Relaxed structures: Hf4NbC2N3

One point defect at a time was put into Hf4NbC2N3: N vacancy (next to 4 Hf and 2 Nb); N vacancy (next to 6 Hf). The perfect cell has 30 atoms. Its lattice was held, and the atoms relaxed.

Hf4NbC2N3 (C2/m), relaxed in r2SCAN (VASP):
{"group": "C2/m", "cell": {"a": 10.695, "b": 3.211, "c": 7.872, "beta": 120.04}, "sites": [["C", "4i", 0.2008, 0.5, 0.2987], ["Hf", "4i", 0.1008, 0, 0.3957], ["Hf", "4i", 0.2043, 0.5, 0.8022], ["N", "2d", 0, 0.5, 0.5], ["N", "4i", 0.1029, 0, 0.8979], ["Nb", "2b", 0, 0.5, 0]]}

Hf4NbC2N3 (C2/m), relaxed in PBEsol (VASP):
{"group": "C2/m", "cell": {"a": 10.616, "b": 3.194, "c": 7.82, "beta": 119.9}, "sites": [["C", "4i", 0.2001, 0.5, 0.2973], ["Hf", "4i", 0.1008, 0, 0.3968], ["Hf", "4i", 0.2028, 0.5, 0.8021], ["N", "2d", 0, 0.5, 0.5], ["N", "4i", 0.1013, 0, 0.8992], ["Nb", "2b", 0, 0.5, 0]]}

A neutral N vacancy (next to 4 Hf and 2 Nb) in Hf4NbC2N3 (C2/m), 30-atom cell, relaxed in r2SCAN (VASP):
29
Lattice="5.3476 -4.8161 -0.0202 5.3476 4.8161 -0.0202 -3.9152 0 6.8294" pbc="T T T"
Nb 5.337 -3.211 -0.014
N 3.855 -1.623 0.674
N 9.203 0.018 0.654
Hf 7.727 -1.561 1.338
Hf 7.744 1.605 1.328
Hf 2.379 -0.044 1.358
C 0.973 -1.61 2.018
C 6.321 0.005 1.998
C 0.983 1.605 2.016
Hf 4.884 -1.6 2.682
Hf -0.464 -0.005 2.702
Hf 4.886 1.605 2.724
N 3.389 -3.211 3.411
N 3.387 -0.004 3.4
N 3.387 3.215 3.4
Hf 1.911 -1.586 4.114
Hf 7.258 -0.019 4.094
Hf 1.905 1.605 4.087
C 5.798 -1.607 4.764
C 0.45 0.002 4.784
C 5.803 1.605 4.758
Hf -0.988 1.605 5.422
Hf -0.979 -1.593 5.472
Hf 4.368 -0.012 5.452
N 2.924 -1.615 6.122
N -2.424 0.01 6.142
N 2.939 1.605 6.11
Nb 1.458 -0.016 6.784
Nb 1.458 3.227 6.784

A neutral N vacancy (next to 4 Hf and 2 Nb) in Hf4NbC2N3 (C2/m), 30-atom cell, relaxed in PBEsol (VASP):
29
Lattice="5.3079 -4.791 -0.0148 5.3079 4.791 -0.0148 -3.8794 0 6.7903" pbc="T T T"
N 3.846 -1.605 0.668
N 9.154 0.008 0.653
Hf 7.678 -1.554 1.343
Hf 7.702 1.597 1.328
Hf 2.37 -0.043 1.358
C 0.964 -1.602 1.999
C 6.272 0.005 1.984
C 0.976 1.597 2.001
Hf 4.846 -1.591 2.68
Hf -0.462 -0.006 2.695
Hf 4.853 1.597 2.727
N 3.369 -3.194 3.396
N 3.366 -0.001 3.38
N 3.366 3.195 3.38
Hf 1.905 -1.578 4.086
Hf 7.213 -0.019 4.071
Hf 1.898 1.597 4.07
C 5.766 1.597 4.745
C 5.762 -1.602 4.756
C 0.454 0.005 4.771
Hf -0.979 -1.587 5.444
Hf 4.329 -0.01 5.429
Hf -0.996 1.597 5.389
N 2.895 -1.609 6.101
N -2.413 0.012 6.116
N 2.894 1.597 6.094
Nb 1.47 -0.045 6.742
Nb 1.47 3.239 6.742
Nb 1.422 -3.194 6.774

A neutral N vacancy (next to 6 Hf) in Hf4NbC2N3 (C2/m), 30-atom cell, relaxed in r2SCAN (VASP):
{"group": "C2/m", "cell": {"a": 10.695, "b": 9.632, "c": 7.872, "beta": 120.04}, "sites": [["C", "4i", 0.2011, 0.5, 0.2993], ["C", "8j", 0.2012, 0.1671, 0.3], ["Hf", "4i", 0.1014, 0, 0.3965], ["Hf", "4i", 0.21, 0.5, 0.8131], ["Hf", "8j", 0.1014, 0.3294, 0.3921], ["Hf", "8j", 0.2036, 0.1672, 0.8004], ["N", "4h", 0, 0.1666, 0.5], ["N", "4i", 0.1006, 0, 0.8991], ["N", "8j", 0.1039, 0.3336, 0.8991], ["Nb", "2b", 0, 0.5, 0], ["Nb", "4g", 0, 0.1754, 0]]}

A neutral N vacancy (next to 6 Hf) in Hf4NbC2N3 (C2/m), 30-atom cell, relaxed in PBEsol (VASP):
{"group": "C2/m", "cell": {"a": 10.616, "b": 9.582, "c": 7.82, "beta": 119.9}, "sites": [["C", "4i", 0.2003, 0.5, 0.298], ["C", "8j", 0.2008, 0.167, 0.2992], ["Hf", "4i", 0.1013, 0, 0.3973], ["Hf", "4i", 0.209, 0.5, 0.813], ["Hf", "8j", 0.1015, 0.3293, 0.3928], ["Hf", "8j", 0.2023, 0.1673, 0.8007], ["N", "4h", 0, 0.1668, 0.5], ["N", "4i", 0.0998, 0, 0.9003], ["N", "8j", 0.1022, 0.3339, 0.9], ["Nb", "2b", 0, 0.5, 0], ["Nb", "4g", 0, 0.1736, 0]]}
